Relaxed structures: Hf2ZrTiN4

In Hf2ZrTiN4, one N atom in 16 (next to 4 Hf and 2 Zr) was replaced by B, C or O. All runs used one cell of 32 atoms, in which the atoms and the lattice relaxed.

Hf2ZrTiN4 (P4/mmm), relaxed in r2SCAN+rVV10:
{"group": "P4/mmm", "cell": {"a": 4.475, "c": 4.476}, "sites": [["Hf", "2f", 0, 0.5, 0], ["N", "1a", 0, 0, 0], ["N", "1c", 0.5, 0.5, 0], ["N", "2e", 0, 0.5, 0.5], ["Ti", "1b", 0, 0, 0.5], ["Zr", "1d", 0.5, 0.5, 0.5]]}

Hf2ZrTiN4 (P4/mmm), relaxed in HSE12s:
{"group": "P4/mmm", "cell": {"a": 4.463, "c": 4.463}, "sites": [["Hf", "2f", 0, 0.5, 0], ["N", "1a", 0, 0, 0], ["N", "1c", 0.5, 0.5, 0], ["N", "2e", 0, 0.5, 0.5], ["Ti", "1b", 0, 0, 0.5], ["Zr", "1d", 0.5, 0.5, 0.5]]}

B substituting for N (next to 4 Hf and 2 Zr) in Hf2ZrTiN4 (P4/mmm), 1 in 16, relaxed in r2SCAN:
{"group": "I4/mmm", "cell": {"a": 9.01, "c": 9.012}, "sites": [["B", "2b", 0, 0, 0.5], ["Hf", "8i", 0, 0.2502, 0], ["Hf", "8j", 0, 0.2493, 0.5], ["N", "2a", 0, 0, 0], ["N", "4c", 0, 0.5, 0], ["N", "8h", 0.248, 0.248, 0], ["N", "16n", 0, 0.2516, 0.2482], ["Ti", "8f", 0.25, 0.25, 0.25], ["Zr", "4d", 0, 0.5, 0.25], ["Zr", "4e", 0, 0, 0.2506]]}

B substituting for N (next to 4 Hf and 2 Zr) in Hf2ZrTiN4 (P4/mmm), 1 in 16, relaxed in PBEsol:
{"group": "I4/mmm", "cell": {"a": 8.954, "c": 8.954}, "sites": [["B", "2b", 0, 0, 0.5], ["Hf", "8i", 0, 0.2502, 0], ["Hf", "8j", 0, 0.2505, 0.5], ["N", "2a", 0, 0, 0], ["N", "4c", 0, 0.5, 0], ["N", "8h", 0.2485, 0.2485, 0], ["N", "16n", 0, 0.2512, 0.2486], ["Ti", "8f", 0.25, 0.25, 0.25], ["Zr", "4d", 0, 0.5, 0.25], ["Zr", "4e", 0, 0, 0.2495]]}

B substituting for N (next to 4 Hf and 2 Zr) in Hf2ZrTiN4 (P4/mmm), 1 in 16, relaxed in r2SCAN+rVV10:
{"group": "I4/mmm", "cell": {"a": 8.991, "c": 8.993}, "sites": [["B", "2b", 0, 0, 0.5], ["Hf", "8i", 0, 0.2502, 0], ["Hf", "8j", 0, 0.2494, 0.5], ["N", "2a", 0, 0, 0], ["N", "4c", 0, 0.5, 0], ["N", "8h", 0.2481, 0.2481, 0], ["N", "16n", 0, 0.2515, 0.2482], ["Ti", "8f", 0.25, 0.25, 0.25], ["Zr", "4d", 0, 0.5, 0.25], ["Zr", "4e", 0, 0, 0.2505]]}

B substituting for N (next to 4 Hf and 2 Zr) in Hf2ZrTiN4 (P4/mmm), 1 in 16, relaxed in HSE06:
{"group": "I4/mmm", "cell": {"a": 8.984, "c": 8.984}, "sites": [["B", "2b", 0, 0, 0.5], ["Hf", "8i", 0, 0.2502, 0], ["Hf", "8j", 0, 0.2496, 0.5], ["N", "2a", 0, 0, 0], ["N", "4c", 0, 0.5, 0], ["N", "8h", 0.248, 0.248, 0], ["N", "16n", 0, 0.2516, 0.2482], ["Ti", "8f", 0.25, 0.25, 0.25], ["Zr", "4d", 0, 0.5, 0.25], ["Zr", "4e", 0, 0, 0.2504]]}

B substituting for N (next to 4 Hf and 2 Zr) in Hf2ZrTiN4 (P4/mmm), 1 in 16, relaxed in HSE12s:
{"group": "I4/mmm", "cell": {"a": 8.969, "c": 8.969}, "sites": [["B", "2b", 0, 0, 0.5], ["Hf", "8i", 0, 0.2502, 0], ["Hf", "8j", 0, 0.2497, 0.5], ["N", "2a", 0, 0, 0], ["N", "4c", 0, 0.5, 0], ["N", "8h", 0.248, 0.248, 0], ["N", "16n", 0, 0.2516, 0.2482], ["Ti", "8f", 0.25, 0.25, 0.25], ["Zr", "4d", 0, 0.5, 0.25], ["Zr", "4e", 0, 0, 0.2504]]}

C substituting for N (next to 4 Hf and 2 Zr) in Hf2ZrTiN4 (P4/mmm), 1 in 16, relaxed in r2SCAN:
{"group": "I4/mmm", "cell": {"a": 8.987, "c": 8.99}, "sites": [["C", "2b", 0, 0, 0.5], ["Hf", "8i", 0, 0.2503, 0], ["Hf", "8j", 0, 0.2481, 0.5], ["N", "2a", 0, 0, 0], ["N", "4c", 0, 0.5, 0], ["N", "8h", 0.2491, 0.2491, 0], ["N", "16n", 0, 0.2507, 0.2492], ["Ti", "8f", 0.25, 0.25, 0.25], ["Zr", "4d", 0, 0.5, 0.25], ["Zr", "4e", 0, 0, 0.2514]]}

C substituting for N (next to 4 Hf and 2 Zr) in Hf2ZrTiN4 (P4/mmm), 1 in 16, relaxed in PBEsol:
{"group": "I4/mmm", "cell": {"a": 8.931, "c": 8.934}, "sites": [["C", "2b", 0, 0, 0.5], ["Hf", "8i", 0, 0.2502, 0], ["Hf", "8j", 0, 0.2486, 0.5], ["N", "2a", 0, 0, 0], ["N", "4c", 0, 0.5, 0], ["N", "8h", 0.2493, 0.2493, 0], ["N", "16n", 0, 0.2505, 0.2494], ["Ti", "8f", 0.25, 0.25, 0.25], ["Zr", "4d", 0, 0.5, 0.25], ["Zr", "4e", 0, 0, 0.251]]}

C substituting for N (next to 4 Hf and 2 Zr) in Hf2ZrTiN4 (P4/mmm), 1 in 16, relaxed in r2SCAN+rVV10:
{"group": "I4/mmm", "cell": {"a": 8.967, "c": 8.971}, "sites": [["C", "2b", 0, 0, 0.5], ["Hf", "8i", 0, 0.2502, 0], ["Hf", "8j", 0, 0.2482, 0.5], ["N", "2a", 0, 0, 0], ["N", "4c", 0, 0.5, 0], ["N", "8h", 0.2492, 0.2492, 0], ["N", "16n", 0, 0.2507, 0.2492], ["Ti", "8f", 0.25, 0.25, 0.25], ["Zr", "4d", 0, 0.5, 0.25], ["Zr", "4e", 0, 0, 0.2513]]}

C substituting for N (next to 4 Hf and 2 Zr) in Hf2ZrTiN4 (P4/mmm), 1 in 16, relaxed in HSE06:
{"group": "I4/mmm", "cell": {"a": 8.959, "c": 8.961}, "sites": [["C", "2b", 0, 0, 0.5], ["Hf", "8i", 0, 0.2502, 0], ["Hf", "8j", 0, 0.2483, 0.5], ["N", "2a", 0, 0, 0], ["N", "4c", 0, 0.5, 0], ["N", "8h", 0.2491, 0.2491, 0], ["N", "16n", 0, 0.2507, 0.2492], ["Ti", "8f", 0.25, 0.25, 0.25], ["Zr", "4d", 0, 0.5, 0.25], ["Zr", "4e", 0, 0, 0.2514]]}

C substituting for N (next to 4 Hf and 2 Zr) in Hf2ZrTiN4 (P4/mmm), 1 in 16, relaxed in HSE12s:
{"group": "I4/mmm", "cell": {"a": 8.944, "c": 8.946}, "sites": [["C", "2b", 0, 0, 0.5], ["Hf", "8i", 0, 0.2502, 0], ["Hf", "8j", 0, 0.2483, 0.5], ["N", "2a", 0, 0, 0], ["N", "4c", 0, 0.5, 0], ["N", "8h", 0.2491, 0.2491, 0], ["N", "16n", 0, 0.2507, 0.2492], ["Ti", "8f", 0.25, 0.25, 0.25], ["Zr", "4d", 0, 0.5, 0.25], ["Zr", "4e", 0, 0, 0.2514]]}

O substituting for N (next to 4 Hf and 2 Zr) in Hf2ZrTiN4 (P4/mmm), 1 in 16, relaxed in r2SCAN:
{"group": "I4/mmm", "cell": {"a": 8.973, "c": 8.968}, "sites": [["Hf", "8i", 0, 0.2495, 0], ["Hf", "8j", 0, 0.258, 0.5], ["N", "2a", 0, 0, 0], ["N", "4c", 0, 0.5, 0], ["N", "8h", 0.2489, 0.2489, 0.5], ["N", "16n", 0, 0.2491, 0.2512], ["O", "2b", 0, 0, 0.5], ["Ti", "8f", 0.25, 0.25, 0.25], ["Zr", "4d", 0, 0.5, 0.25], ["Zr", "4e", 0, 0, 0.2437]]}

O substituting for N (next to 4 Hf and 2 Zr) in Hf2ZrTiN4 (P4/mmm), 1 in 16, relaxed in PBEsol:
{"group": "I4/mmm", "cell": {"a": 8.917, "c": 8.912}, "sites": [["Hf", "8i", 0, 0.2496, 0], ["Hf", "8j", 0, 0.2572, 0.5], ["N", "2a", 0, 0, 0], ["N", "4c", 0, 0.5, 0], ["N", "8h", 0.2492, 0.2492, 0.5], ["N", "16n", 0, 0.2493, 0.2509], ["O", "2b", 0, 0, 0.5], ["Ti", "8f", 0.25, 0.25, 0.25], ["Zr", "4d", 0, 0.5, 0.25], ["Zr", "4e", 0, 0, 0.2444]]}

O substituting for N (next to 4 Hf and 2 Zr) in Hf2ZrTiN4 (P4/mmm), 1 in 16, relaxed in r2SCAN+rVV10:
{"group": "I4/mmm", "cell": {"a": 8.953, "c": 8.948}, "sites": [["Hf", "8i", 0, 0.2495, 0], ["Hf", "8j", 0, 0.2577, 0.5], ["N", "2a", 0, 0, 0], ["N", "4c", 0, 0.5, 0], ["N", "8h", 0.2489, 0.2489, 0.5], ["N", "16n", 0, 0.2491, 0.2511], ["O", "2b", 0, 0, 0.5], ["Ti", "8f", 0.25, 0.25, 0.25], ["Zr", "4d", 0, 0.5, 0.25], ["Zr", "4e", 0, 0, 0.244]]}

O substituting for N (next to 4 Hf and 2 Zr) in Hf2ZrTiN4 (P4/mmm), 1 in 16, relaxed in HSE06:
{"group": "I4/mmm", "cell": {"a": 8.944, "c": 8.941}, "sites": [["Hf", "8i", 0, 0.2496, 0], ["Hf", "8j", 0, 0.2578, 0.5], ["N", "2a", 0, 0, 0], ["N", "4c", 0, 0.5, 0], ["N", "8h", 0.2489, 0.2489, 0.5], ["N", "16n", 0, 0.249, 0.2512], ["O", "2b", 0, 0, 0.5], ["Ti", "8f", 0.25, 0.25, 0.25], ["Zr", "4d", 0, 0.5, 0.25], ["Zr", "4e", 0, 0, 0.2433]]}

O substituting for N (next to 4 Hf and 2 Zr) in Hf2ZrTiN4 (P4/mmm), 1 in 16, relaxed in HSE12s:
{"group": "I4/mmm", "cell": {"a": 8.927, "c": 8.924}, "sites": [["Hf", "8i", 0, 0.2496, 0], ["Hf", "8j", 0, 0.2575, 0.5], ["N", "2a", 0, 0, 0], ["N", "4c", 0, 0.5, 0], ["N", "8h", 0.2489, 0.2489, 0.5], ["N", "16n", 0, 0.249, 0.2511], ["O", "2b", 0, 0, 0.5], ["Ti", "8f", 0.25, 0.25, 0.25], ["Zr", "4d", 0, 0.5, 0.25], ["Zr", "4e", 0, 0, 0.2436]]}
